Relaxed structures: CaCu3S3

One point defect at a time was put into CaCu3S3: S vacancy; Cu-on-S antisite; S interstitial. The perfect cell has 28 atoms. Its lattice was held, and the atoms relaxed.

CaCu3S3 (R-3), relaxed in r2SCAN:
{"group": "R-3", "cell": {"a": 6.606, "c": 19.868}, "sites": [["Ca", "6c", 0, 0, 0.1665], ["Cu", "18f", 0.0007, 0.6659, 0.2895], ["S", "18f", 0.0006, 0.668, 0.7444]]}

CaCu3S3 (R-3), relaxed in PBEsol:
{"group": "R-3", "cell": {"a": 6.538, "c": 19.601}, "sites": [["Ca", "6c", 0, 0, 0.1665], ["Cu", "18f", 0.0005, 0.3354, 0.6235], ["S", "18f", 0.0006, 0.3319, 0.4115]]}

A neutral S vacancy in CaCu3S3 (R-3), 28-atom cell, relaxed in r2SCAN:
27
Lattice="-6.6064 0 0 3.3032 -5.7213 0 3.3032 -1.9071 13.2455" pbc="T T T"
Cu -1.106 -5.751 1.068
Cu 2.2 -3.815 1.06
Cu -1.144 -1.92 1.213
S 1.096 -5.736 1.516
S -2.203 -3.823 1.541
S 1.052 -1.925 1.517
Ca 3.319 -5.708 3.365
Ca 0.023 -3.846 3.369
S -1.094 -5.738 5.039
S 2.215 -3.806 5.037
S -1.096 -1.908 5.02
Cu 1.115 -5.721 5.698
Cu -2.189 -3.816 5.695
Cu 1.1 -1.916 5.726
Cu -1.107 -5.708 7.412
Cu -1.092 -1.892 7.403
Cu 2.182 -3.77 7.452
S 1.114 -5.693 8.112
S -2.225 -3.798 8.111
S 1.097 -1.882 8.162
Ca -0.094 -3.816 9.738
Ca -3.241 -1.818 9.744
S -1.057 -5.74 11.488
S -1.083 -1.947 11.483
Cu 4.066 -7.024 12.572
Cu 0.79 -6.338 12.609
Cu -1.54 -3.837 12.596

A neutral S vacancy in CaCu3S3 (R-3), 28-atom cell, relaxed in PBEsol:
27
Lattice="-6.5381 0 0 3.269 -5.6621 0 3.269 -1.8874 13.067" pbc="T T T"
Cu -1.102 -5.675 1.042
Cu 2.169 -3.783 1.042
Cu -1.115 -1.895 1.194
S 1.078 -5.687 1.513
S -2.186 -3.769 1.52
S 1.057 -1.9 1.507
Ca 3.288 -5.643 3.323
Ca 0.023 -3.803 3.326
S -1.102 -1.886 4.944
S -1.069 -5.692 4.965
S 2.203 -3.748 4.965
Cu 1.117 -5.643 5.637
Cu -2.155 -3.792 5.633
Cu 1.07 -1.891 5.659
Cu -1.07 -5.655 7.306
Cu 2.156 -3.725 7.343
Cu -1.092 -1.895 7.297
S 1.121 -5.643 8.015
S -2.203 -3.781 8.012
S 1.077 -1.851 8.055
Ca -0.078 -3.779 9.612
Ca -3.216 -1.816 9.614
S -1.077 -5.681 11.312
S -1.07 -1.909 11.315
Cu 4.031 -6.971 12.411
Cu 0.758 -6.268 12.424
Cu -1.524 -3.79 12.416

A neutral Cu-on-S antisite in CaCu3S3 (R-3), 28-atom cell, relaxed in r2SCAN:
28
Lattice="-6.6064 0 0 3.3032 -5.7213 0 3.3032 -1.9071 13.2455" pbc="T T T"
Cu -1.105 -1.902 0.834
Cu -1.096 -5.7 0.914
Cu 2.186 -3.806 0.898
S 1.107 -5.723 1.512
S -2.198 -3.781 1.563
S 1.072 -1.897 1.55
Ca 3.283 -5.703 3.31
Ca 0.001 -3.814 3.314
S -1.123 -5.704 5.068
S 2.189 -3.803 5.073
S -1.108 -1.889 5.065
Cu 1.081 -5.71 5.738
Cu -2.216 -3.79 5.735
Cu 1.092 -1.897 5.752
Cu -1.133 -5.677 7.475
Cu 2.177 -3.775 7.511
Cu -1.113 -1.86 7.473
S 1.075 -5.68 8.159
S -2.23 -3.765 8.159
S 1.086 -1.868 8.165
Ca -0.071 -3.779 9.9
Ca -3.291 -1.826 9.908
S -1.152 -5.726 11.639
S -1.051 -1.866 11.642
Cu 2.362 -4.11 11.692
Cu 1.201 -2.052 12.36
Cu 0.938 -5.933 12.52
Cu -1.964 -3.763 12.509

A neutral Cu-on-S antisite in CaCu3S3 (R-3), 28-atom cell, relaxed in PBEsol:
28
Lattice="-6.5381 0 0 3.269 -5.6621 0 3.269 -1.8874 13.067" pbc="T T T"
Cu -1.073 -1.892 0.816
Cu -1.089 -5.63 0.883
Cu 2.149 -3.79 0.865
S 1.09 -5.688 1.507
S -2.185 -3.731 1.547
S 1.078 -1.881 1.539
Ca 3.253 -5.644 3.266
Ca 0.001 -3.777 3.268
S -1.1 -5.659 4.995
S 2.174 -3.749 5
S -1.113 -1.871 4.99
Cu 1.082 -5.636 5.678
Cu -2.185 -3.767 5.675
Cu 1.063 -1.875 5.69
Cu -1.102 -5.62 7.367
Cu 2.147 -3.721 7.402
Cu -1.112 -1.856 7.364
S 1.081 -5.621 8.061
S -2.213 -3.741 8.06
S 1.065 -1.834 8.068
Ca -0.069 -3.741 9.771
Ca -3.256 -1.809 9.777
S -1.167 -5.669 11.478
Cu 2.346 -4.077 11.497
S -1.027 -1.825 11.482
Cu 1.183 -2.021 12.214
Cu 0.916 -5.86 12.344
Cu -1.941 -3.709 12.337

A neutral S interstitial in CaCu3S3 (R-3), 28-atom cell, relaxed in r2SCAN:
29
Lattice="-6.6064 0 0 3.3032 -5.7213 0 3.3032 -1.9071 13.2455" pbc="T T T"
Cu -1.065 -5.651 0.752
Cu -4.326 -3.644 0.802
Cu -1.073 -1.768 0.773
S 1.128 -5.549 1.391
S -2.129 -3.723 1.422
S 1.128 -1.803 1.495
Ca 3.386 -5.563 3.161
Ca 0.039 -3.727 3.244
S -1.937 -1.551 3.785
S -1.178 -5.695 5.051
S 2.21 -3.913 5.061
S -0.967 -2.239 5.515
Cu 1.049 -5.873 5.676
Cu 1.311 -1.95 5.741
Cu -2.337 -4.025 6.03
Cu -1.264 -5.774 7.538
Cu 2.094 -3.837 7.503
Cu -1.26 -1.942 7.797
S 0.951 -5.736 8.11
S 0.992 -1.953 8.188
S -2.358 -3.906 8.362
Ca -0.053 -3.843 9.931
Ca -3.425 -1.893 9.945
S 2.151 -3.798 11.641
S -1.155 -1.887 11.613
S -1.157 -5.688 11.664
Cu 1.055 -5.722 12.282
Cu -2.257 -3.782 12.321
Cu 1.035 -1.882 12.272

A neutral S interstitial in CaCu3S3 (R-3), 28-atom cell, relaxed in PBEsol:
29
Lattice="-6.5381 0 0 3.269 -5.6621 0 3.269 -1.8874 13.067" pbc="T T T"
Cu -1.06 -5.565 0.733
Cu -4.282 -3.608 0.801
Cu -1.048 -1.74 0.761
S 1.111 -5.495 1.388
S -2.11 -3.659 1.431
S 1.133 -1.77 1.483
Ca 3.375 -5.513 3.146
Ca 0.053 -3.667 3.211
S -1.94 -1.525 3.646
S -1.112 -5.611 4.993
S 2.229 -3.837 4.98
S -0.957 -2.152 5.424
Cu 1.102 -5.791 5.583
Cu 1.301 -1.906 5.658
Cu -2.262 -3.936 5.971
Cu -1.248 -5.736 7.435
Cu 2.048 -3.821 7.371
Cu -1.294 -1.992 7.694
S 0.942 -5.701 8.015
S 0.947 -1.95 8.056
S -2.373 -3.919 8.281
Ca -0.063 -3.823 9.799
Ca -3.415 -1.885 9.809
S -1.148 -1.859 11.446
S -1.175 -5.643 11.517
S 2.129 -3.787 11.479
Cu 1.015 -5.673 12.132
Cu 1.018 -1.898 12.113
Cu -2.23 -3.734 12.165
